Relaxed structures: CsVS2O8

One point defect at a time was put into CsVS2O8: O vacancy (2-fold site); V-on-S antisite; Cs interstitial. The perfect cell has 36 atoms. Its lattice was held, and the atoms relaxed.

A neutral O vacancy (2-fold site) in CsVS2O8 (P-3), 36-atom cell, spin-polarized, relaxed in PBEsol:
35
Lattice="0 -8.4757 0 7.3402 -4.2378 0 -2.4467 -4.2378 8.7847" pbc="T T T"
Cs 0.052 -8.533 0.144
Cs 4.817 -8.545 0.151
O 0.021 -5.615 1.187
O 4.895 -5.639 1.265
O 2.283 -10.432 1.545
S 0.032 -5.587 2.65
S 4.879 -5.613 2.725
S 2.426 -10.23 3.006
O 6.433 -8.766 3.137
O 1.416 -5.249 3.116
O 3.86 -9.687 3.223
O -0.379 -6.923 3.169
O 4.315 -6.899 3.24
O 4.025 -4.46 3.18
O 6.26 -13.904 3.254
O 1.539 -8.989 3.332
V 2.48 -12.582 4.341
V 4.863 -8.471 4.344
V 0.044 -8.466 4.4
O 0.884 -12.325 5.437
O 5.782 -12.333 5.529
O 3.519 -11.428 5.55
O 3.327 -8.124 5.547
O 1.069 -7.222 5.535
O 2.965 -5.694 5.5
O -1.405 -3.014 5.51
O 5.438 -9.926 5.562
O 0.46 -9.936 5.7
S -0.028 -11.305 6.046
S 2.47 -6.997 6.028
S 4.915 -11.238 6.057
O -0.022 -11.465 7.498
O 4.911 -11.259 7.516
O 2.475 -6.983 7.491
Cs 0.035 -8.567 8.598

A neutral V-on-S antisite in CsVS2O8 (P-3), 36-atom cell, spin-polarized, relaxed in PBEsol:
{"group": "R3", "cell": {"a": 8.476, "c": 26.354}, "sites": [["Cs", "9b", 0.0021, 0.6681, 0.6679], ["O", "3a", 0, 0, 0.297], ["O", "3a", 0, 0, 0.6154], ["O", "3a", 0, 0, 0.9519], ["O", "9b", 0.0017, 0.34, 0.381], ["O", "9b", 0.0613, 0.8461, 0.2114], ["O", "9b", 0.0715, 0.8824, 0.8772], ["O", "9b", 0.0883, 0.8966, 0.5407], ["O", "9b", 0.1889, 0.4009, 0.1206], ["O", "9b", 0.1889, 0.4041, 0.4556], ["O", "9b", 0.192, 0.4037, 0.7895], ["S", "3a", 0, 0, 0.56], ["S", "3a", 0, 0, 0.8964], ["S", "9b", 0.0028, 0.3336, 0.7698], ["V", "3a", 0, 0, 0.2351], ["V", "9b", 0.0041, 0.6674, 0.1676]]}

A neutral Cs interstitial in CsVS2O8 (P-3), 36-atom cell, spin-polarized, relaxed in PBEsol:
{"group": "R3", "cell": {"a": 8.476, "c": 26.354}, "sites": [["Cs", "3a", 0, 0, 0.0511], ["Cs", "9b", 0.0317, 0.6979, 0.3239], ["O", "3a", 0, 0, 0.2873], ["O", "3a", 0, 0, 0.6202], ["O", "3a", 0, 0, 0.9511], ["O", "9b", 0.0062, 0.3372, 0.3819], ["O", "9b", 0.0735, 0.8828, 0.5464], ["O", "9b", 0.0749, 0.8839, 0.8777], ["O", "9b", 0.0769, 0.8857, 0.2134], ["O", "9b", 0.179, 0.398, 0.7915], ["O", "9b", 0.1908, 0.4133, 0.1221], ["O", "9b", 0.2001, 0.4069, 0.4548], ["S", "3a", 0, 0, 0.2314], ["S", "3a", 0, 0, 0.5643], ["S", "3a", 0, 0, 0.8954], ["S", "9b", 0.0003, 0.3431, 0.1045], ["V", "9b", 0.0005, 0.6646, 0.8345]]}
